Relaxed structures: CoB

Films of CoB with (010) faces were cut to different thicknesses. Each has the bulk's composition, and bare surfaces. The in-plane lattice was held at the bulk's, and all atoms relaxed.

The (010) surface of CoB (Pnma), 4.6 Å film, relaxed in PBEsol (VASP):
12
Lattice="3.884 0 0 0 5.0779 0 0 0 16.0496" pbc="T T F"
B 2.379 0.196 6.546
B 3.447 2.735 6.546
Co 0.435 0.892 6.552
Co 1.507 3.431 6.552
Co 2.473 1.63 8.025
B 0.569 2.334 8.025
Co 3.353 4.169 8.025
B 1.373 4.873 8.025
B 2.379 0.196 9.504
Co 0.435 0.892 9.497
B 3.447 2.735 9.504
Co 1.507 3.431 9.497

The (010) surface of CoB (Pnma), 6.1 Å film, relaxed in PBEsol (VASP):
16
Lattice="3.884 0 0 0 5.0779 0 0 0 17.5744" pbc="T T F"
B 2.4 0.204 6.544
B 3.426 2.743 6.544
Co 0.436 0.898 6.564
Co 1.506 3.437 6.564
Co 2.447 1.627 8.018
B 0.52 2.35 8.002
Co 3.379 4.166 8.018
B 1.422 4.889 8.002
B 2.462 0.189 9.572
Co 0.505 0.912 9.556
B 3.364 2.728 9.572
Co 1.437 3.451 9.556
Co 2.378 1.641 11.01
B 0.458 2.335 11.03
Co 3.448 4.179 11.01
B 1.484 4.874 11.03

The (010) surface of CoB (Pnma), 7.6 Å film, relaxed in PBEsol (VASP):
20
Lattice="3.884 0 0 0 5.0779 0 0 0 19.0992" pbc="T T F"
B 2.395 0.203 6.544
B 3.431 2.742 6.544
Co 0.434 0.896 6.564
Co 1.508 3.435 6.564
Co 2.447 1.625 8.019
B 0.526 2.35 8.006
Co 3.379 4.163 8.019
B 1.416 4.889 8.006
B 2.415 0.17 9.55
Co 0.493 0.9 9.55
B 3.411 2.709 9.55
Co 1.449 3.439 9.55
Co 2.447 1.625 11.08
B 0.526 2.35 11.093
Co 3.379 4.163 11.08
B 1.416 4.889 11.093
Co 0.434 0.896 12.535
Co 1.508 3.435 12.535
B 2.395 0.203 12.555
B 3.431 2.742 12.555

The (010) surface of CoB (Pnma), 9.1 Å film, relaxed in PBEsol (VASP):
24
Lattice="3.884 0 0 0 5.0779 0 0 0 20.624" pbc="T T F"
B 2.395 0.204 6.544
B 3.431 2.742 6.544
Co 0.435 0.898 6.562
Co 1.507 3.437 6.562
Co 2.447 1.628 8.018
B 0.526 2.353 8.006
Co 3.379 4.167 8.018
B 1.416 4.892 8.006
B 2.426 0.169 9.55
Co 0.496 0.9 9.551
B 3.4 2.708 9.55
Co 1.446 3.439 9.551
Co 2.438 1.639 11.073
B 0.484 2.37 11.074
Co 3.388 4.178 11.073
B 1.458 4.909 11.074
B 2.468 0.186 12.618
Co 0.505 0.911 12.606
B 3.358 2.725 12.618
Co 1.437 3.45 12.606
Co 2.377 1.641 14.062
B 0.453 2.335 14.08
Co 3.449 4.179 14.062
B 1.489 4.874 14.08
